HfPd2Co (P4/mmm)

HfPd2Co was built from HfIr2Co (P4/mmm) by replacing Ir by Pd.

VASP relaxed the cell in PBEsol, with PBE PAW potentials (Co, Pd, Hf_pv), a 450 eV cutoff, Gaussian smearing of 0.1 eV. That geometry also served for the hybrid HSE12 (VASP). A copy was also relaxed with the machine-learned potential MACE-MPA-0 and r2SCAN (GPAW).

Computing times, on virtual CPUs of a shared Intel Xeon server
Method | k-points | One run
PBEsol (VASP) | 10×10×10 | not given
r2SCAN (GPAW) | 10×10×10 | 11 min on 8 CPUs
v2-sregTM (VASP) | 10×10×10 | not given
HSE12 (VASP) | 8×8×8 | not given
RPA@PBEsol (VASP) | n/a | not given
MACE-MPA-0 | n/a | under 1 s on 1 CPU
One run is the wall time to compute the 4-atom cell from scratch, at fixed geometry with those k-points, plus any analysis of its bands, orbitals and charges, which differs between methods. HSE12 (VASP) takes its exact exchange from every second k-point along each axis. The RPA's time for a cell covers about twenty starts of its program, on the primitive cell and several k-meshes, which count as one run.

The Fermi velocity is from interpolated bands, which at times puts it 10 to 20% too low. HSE12 tends to make a metal's bands too wide and its moments too large, so a GGA is often nearer to measurement. HSE12 is a refit of the screened hybrid HSE06, with more exact exchange. The density of states is a broadened average over interpolated bands, and can be 20% or more from the value at the Fermi level itself. Bulk HfPd2Co was computed with parallel spins. At its relaxed geometry under PBEsol, the lower of two antiparallel starts ends about 25 meV per magnetic atom higher, and no other order was tried.

The crystal is tetragonal (P4/mmm). Its primitive cell in POSCAR format:
HfPd2Co
1.0
3.8334 0 0
0 3.8334 0
0 0 3.9233
Co Hf Pd
1 1 2
Direct
0.5 0.5 0
0 0 0
0 0.5 0.5
0.5 0 0.5

At 0 K, MACE-MPA-0 finds no imaginary vibration in a supercell of 32 atoms. The RPA's numerical error is about 5 meV per atom in a crystal with a clear gap and 15 in one without (40 in a magnetic metal), or at times three times that, so it doesn't resolve smaller differences. Its formation energies count from magnetic elements whose own energies can be 0.1 to 0.2 eV per atom off. In RPA@PBEsol (VASP), at the PBEsol geometry and so with some strain energy, this crystal's formation energy from the elements is −0.581 eV/atom.

Formation energy (eV/atom): PBEsol gives −0.614, MACE-MPA-0 gives −0.582, r2SCAN gives −0.547
Spin moment per atom (μB): PBEsol gives 0.18, HSE12 gives 0.23, r2SCAN gives 0.21
Volume per atom (Å³): PBEsol gives 14.41, MACE-MPA-0 gives 15.19, r2SCAN gives 14.94
Bulk modulus (GPa): MACE-MPA-0 gives 182
Density of states at E_F (states/eV per atom): PBEsol gives 0.71, HSE12 gives 0.19, r2SCAN gives 0.41
Mean Fermi velocity (10⁵ m/s): PBEsol gives 2.4, r2SCAN gives 3.1

It has no band gap in PBEsol, and the states at the Fermi level are mainly Co d. It has none in HSE12 either. The hybrid HSE06 in the program VASP has no result, as it failed a test of convergence.